Relaxed structures: MgZn7O8

The amount of N in MgZn7O8 was varied, by putting it in place of one O atom (site 3 of 5) in cells of 48, 32 and 16 atoms. In each cell the atoms and the lattice relaxed.

MgZn7O8 (Amm2), relaxed in PBEsol:
{"group": "Amm2", "cell": {"a": 3.223, "b": 12.874, "c": 9.081}, "sites": [["Mg", "2b", 0.5, 0, 0.626], ["O", "2a", 0, 0, 0.2506], ["O", "2a", 0, 0, 0.7491], ["O", "4d", 0, 0.2493, 0.7496], ["O", "4e", 0.5, 0.1246, 0.4999], ["O", "4e", 0.5, 0.1248, 0.0003], ["Zn", "2b", 0.5, 0, 0.1262], ["Zn", "4d", 0, 0.1241, 0.8754], ["Zn", "4d", 0, 0.1261, 0.3748], ["Zn", "4e", 0.5, 0.2498, 0.6241]]}

MgZn7O8 (Amm2), relaxed in r2SCAN+rVV10:
{"group": "Amm2", "cell": {"a": 3.215, "b": 12.843, "c": 9.063}, "sites": [["Mg", "2b", 0.5, 0, 0.6259], ["O", "2a", 0, 0, 0.2506], ["O", "2a", 0, 0, 0.7483], ["O", "4d", 0, 0.2495, 0.7497], ["O", "4e", 0.5, 0.1242, 0.5005], ["O", "4e", 0.5, 0.1248, 0.0001], ["Zn", "2b", 0.5, 0, 0.1261], ["Zn", "4d", 0, 0.1241, 0.8751], ["Zn", "4d", 0, 0.126, 0.375], ["Zn", "4e", 0.5, 0.2499, 0.6241]]}

N substituting for O (site 3 of 5) in MgZn7O8 (Amm2), 4.17% N, spin-polarized, relaxed in PBEsol:
48
Lattice="0 6.4349 4.554 0 -6.4314 4.549 9.6593 0 0" pbc="T T T"
Zn 3.22 -1.597 1.143
Zn 6.443 -1.599 1.139
Zn 9.656 -1.599 1.139
Zn 3.22 1.596 1.142
O 3.22 -3.211 2.283
O 0.01 0.016 2.26
O 3.22 -0.001 2.29
O 6.429 0.016 2.26
O 0.013 3.211 2.288
O 3.22 3.204 2.291
O 6.426 3.211 2.288
Zn 1.604 -3.209 3.419
Zn 4.836 -3.209 3.419
Zn 8.049 -3.166 3.431
Mg 1.605 -0.004 3.407
Mg 4.835 -0.004 3.407
Mg 8.049 0.028 3.372
Zn 1.613 3.211 3.435
Zn 4.827 3.211 3.435
Zn 8.049 3.228 3.411
O 1.615 -4.822 4.546
O 4.825 -4.822 4.546
O 8.049 -4.827 4.525
O 8.049 1.619 4.546
O 8.049 4.833 4.549
O 1.619 -1.607 4.564
O 4.82 -1.607 4.564
N 8.049 -1.621 4.566
O 1.611 1.596 4.559
O 4.828 1.596 4.559
O 1.612 4.825 4.558
O 4.827 4.825 4.558
Zn 6.442 -4.815 5.67
Zn 9.657 -4.815 5.67
Zn 3.22 -1.625 5.703
Zn 6.479 -1.618 5.665
Zn 9.62 -1.618 5.665
Zn 3.22 1.619 5.7
Zn 6.444 1.608 5.69
Zn 9.655 1.608 5.69
O 0.013 -0.003 6.832
O 3.22 -0.003 6.83
O 6.427 -0.003 6.832
O 0.001 3.212 6.82
O 6.438 3.212 6.82
Zn 8.049 0.001 7.945
Zn 1.614 0 7.968
Zn 4.825 0 7.968

N substituting for O (site 3 of 5) in MgZn7O8 (Amm2), 6.25% N, spin-polarized, relaxed in PBEsol:
32
Lattice="6.417 0 0 -3.2085 -6.4233 -4.5866 3.2085 6.4121 -4.5709" pbc="T T T"
Zn -0.003 -1.606 -8.009
Zn 3.211 -1.606 -8.009
O 0.015 0.004 -6.883
O 3.194 0.004 -6.883
O 3.219 3.192 -6.844
O 6.407 3.192 -6.844
Mg 4.813 0.016 -5.772
Zn 1.604 -3.208 -5.719
Zn 4.813 -3.157 -5.726
Mg 1.604 -0.019 -5.728
Zn 1.604 3.193 -5.707
Zn 4.813 3.211 -5.695
O -1.604 -4.806 -4.607
O 1.604 -4.82 -4.587
O 1.604 -1.617 -4.551
N 4.813 -1.633 -4.569
O 1.604 1.581 -4.576
O 4.813 1.593 -4.58
O 4.813 4.813 -4.565
O 8.021 4.804 -4.573
Zn -0.01 -4.808 -3.453
Zn 3.218 -4.808 -3.453
Zn -0.049 -1.62 -3.444
Zn 3.258 -1.62 -3.444
Zn 3.211 1.591 -3.432
Zn 6.415 1.591 -3.432
O 0.01 -0.011 -2.276
O 3.198 -0.011 -2.276
O 3.217 3.193 -2.298
O 6.408 3.193 -2.298
Zn 1.604 0.001 -1.138
Zn 4.813 -0.002 -1.148

N substituting for O (site 3 of 5) in MgZn7O8 (Amm2), 12.5% N, relaxed in PBEsol:
16
Lattice="-3.1715 0 0 0 6.4379 -4.6065 0 -6.4432 -4.6138" pbc="T T T"
Zn 0 -1.61 -8.043
O 0 0.024 -6.955
O 0 3.202 -6.892
Mg -1.586 0.031 -5.798
Zn -1.586 -3.17 -5.745
Zn -1.586 3.218 -5.729
O -1.586 -4.838 -4.649
N -1.586 -1.627 -4.599
O -1.586 1.608 -4.608
O -1.586 4.824 -4.602
Zn 0 -4.812 -3.485
Zn 0 -1.635 -3.466
Zn 0 1.585 -3.441
O 0 -0.024 -2.293
O 0 3.193 -2.321
Zn -1.586 -0.011 -1.137

N substituting for O (site 3 of 5) in MgZn7O8 (Amm2), 12.5% N, relaxed in r2SCAN+rVV10:
16
Lattice="-3.1614 0 0 0 6.4238 -4.6019 0 -6.4284 -4.6083" pbc="T T T"
Zn 0 -1.605 -8.03
O 0 0.027 -6.941
O 0 3.199 -6.885
Mg -1.581 0.034 -5.793
Zn -1.581 -3.17 -5.742
Zn -1.581 3.212 -5.721
O -1.581 -4.827 -4.643
N -1.581 -1.618 -4.599
O -1.581 1.6 -4.609
O -1.581 4.814 -4.595
Zn 0 -4.799 -3.478
Zn 0 -1.63 -3.46
Zn 0 1.579 -3.44
O 0 -0.024 -2.291
O 0 3.183 -2.322
Zn -1.581 -0.012 -1.134
